Relaxed structures: Fe2Co3Pt

One point defect at a time was put into Fe2Co3Pt: Co vacancy (11-fold site); Fe-on-Co antisite (11-fold site); Co vacancy (14-fold site). The perfect cell has 36 atoms. Its lattice was held, and the atoms relaxed.

Fe2Co3Pt (P-3m1), spin-polarized, relaxed in r2SCAN:
{"group": "P-3m1", "cell": {"a": 4.074, "c": 5.072}, "sites": [["Co", "1a", 0, 0, 0], ["Co", "2d", "1/3", "2/3", 0.6928], ["Fe", "2d", "1/3", "2/3", 0.1726], ["Pt", "1b", 0, 0, 0.5]]}

A neutral Co vacancy (11-fold site) in Fe2Co3Pt (P-3m1), 36-atom cell, spin-polarized, relaxed in r2SCAN:
{"group": "P31m", "cell": {"a": 7.056, "c": 10.144}, "sites": [["Co", "1a", 0, 0, 0.6495], ["Co", "2b", "1/3", "2/3", 0.1584], ["Co", "2b", "1/3", "2/3", 0.6554], ["Co", "3c", 0, 0.3307, 0.4986], ["Co", "3c", 0, 0.3396, 0.0008], ["Co", "3c", 0, 0.6568, 0.3447], ["Co", "3c", 0, 0.6676, 0.8491], ["Fe", "1a", 0, 0, 0.4044], ["Fe", "1a", 0, 0, 0.9151], ["Fe", "2b", "1/3", "2/3", 0.4164], ["Fe", "2b", "1/3", "2/3", 0.9163], ["Fe", "3c", 0, 0.6661, 0.5856], ["Fe", "3c", 0, 0.6815, 0.0899], ["Pt", "3c", 0, 0.3174, 0.2466], ["Pt", "3c", 0, 0.332, 0.7502]]}

A neutral Co vacancy (11-fold site) in Fe2Co3Pt (P-3m1), 36-atom cell, spin-polarized, relaxed in PBEsol:
{"group": "P31m", "cell": {"a": 6.945, "c": 10.031}, "sites": [["Co", "1a", 0, 0, 0.639], ["Co", "2b", "1/3", "2/3", 0.1444], ["Co", "2b", "1/3", "2/3", 0.6426], ["Co", "3c", 0, 0.3304, 0.4992], ["Co", "3c", 0, 0.3476, 0.0001], ["Co", "3c", 0, 0.6591, 0.3542], ["Co", "3c", 0, 0.6693, 0.8618], ["Fe", "1a", 0, 0, 0.399], ["Fe", "1a", 0, 0, 0.9095], ["Fe", "2b", "1/3", "2/3", 0.4089], ["Fe", "2b", "1/3", "2/3", 0.9047], ["Fe", "3c", 0, 0.6658, 0.5937], ["Fe", "3c", 0, 0.69, 0.0969], ["Pt", "3c", 0, 0.321, 0.2473], ["Pt", "3c", 0, 0.3321, 0.7502]]}

A neutral Fe-on-Co antisite (11-fold site) in Fe2Co3Pt (P-3m1), 36-atom cell, spin-polarized, relaxed in r2SCAN:
{"group": "P31m", "cell": {"a": 7.056, "c": 10.144}, "sites": [["Co", "1a", 0, 0, 0.6544], ["Co", "2b", "1/3", "2/3", 0.155], ["Co", "2b", "1/3", "2/3", 0.6533], ["Co", "3c", 0, 0.3336, 0.9996], ["Co", "3c", 0, 0.3336, 0.4996], ["Co", "3c", 0, 0.6636, 0.347], ["Co", "3c", 0, 0.6672, 0.8462], ["Fe", "1a", 0, 0, 0.1583], ["Fe", "1a", 0, 0, 0.4177], ["Fe", "1a", 0, 0, 0.9135], ["Fe", "2b", "1/3", "2/3", 0.4137], ["Fe", "2b", "1/3", "2/3", 0.913], ["Fe", "3c", 0, 0.6612, 0.0843], ["Fe", "3c", 0, 0.6663, 0.5864], ["Pt", "3c", 0, 0.3284, 0.2493], ["Pt", "3c", 0, 0.3338, 0.7496]]}

A neutral Fe-on-Co antisite (11-fold site) in Fe2Co3Pt (P-3m1), 36-atom cell, spin-polarized, relaxed in PBEsol:
{"group": "P31m", "cell": {"a": 6.945, "c": 10.031}, "sites": [["Co", "1a", 0, 0, 0.69], ["Co", "2b", "1/3", "2/3", 0.128], ["Co", "2b", "1/3", "2/3", 0.6256], ["Co", "3c", 0, 0.3445, 0.9962], ["Co", "3c", 0, 0.3483, 0.496], ["Co", "3c", 0, 0.6853, 0.3587], ["Co", "3c", 0, 0.6861, 0.8557], ["Fe", "1a", 0, 0, 0.1872], ["Fe", "1a", 0, 0, 0.4439], ["Fe", "1a", 0, 0, 0.941], ["Fe", "2b", "1/3", "2/3", 0.3908], ["Fe", "2b", "1/3", "2/3", 0.8927], ["Fe", "3c", 0, 0.6726, 0.0933], ["Fe", "3c", 0, 0.6768, 0.5966], ["Pt", "3c", 0, 0.3514, 0.2457], ["Pt", "3c", 0, 0.3538, 0.7456]]}

A neutral Co vacancy (14-fold site) in Fe2Co3Pt (P-3m1), 36-atom cell, spin-polarized, relaxed in r2SCAN:
{"group": "P-31m", "cell": {"a": 7.056, "c": 10.144}, "sites": [["Co", "1b", 0, 0, 0.5], ["Co", "2c", "1/3", "2/3", 0], ["Co", "2d", "1/3", "2/3", 0.5], ["Co", "6k", 0, 0.33, 0.3454], ["Co", "6k", 0, 0.337, 0.8442], ["Fe", "6k", 0, 0.3282, 0.0834], ["Fe", "6k", 0, 0.3339, 0.5855], ["Pt", "2e", 0, 0, 0.2377], ["Pt", "4h", "1/3", "2/3", 0.2504]]}

A neutral Co vacancy (14-fold site) in Fe2Co3Pt (P-3m1), 36-atom cell, spin-polarized, relaxed in PBEsol:
{"group": "P-31m", "cell": {"a": 6.945, "c": 10.031}, "sites": [["Co", "1b", 0, 0, 0.5], ["Co", "2c", "1/3", "2/3", 0], ["Co", "2d", "1/3", "2/3", 0.5], ["Co", "6k", 0, 0.3285, 0.3556], ["Co", "6k", 0, 0.3459, 0.8543], ["Fe", "6k", 0, 0.3181, 0.0874], ["Fe", "6k", 0, 0.3357, 0.5924], ["Pt", "2e", 0, 0, 0.2388], ["Pt", "4h", "1/3", "2/3", 0.2509]]}
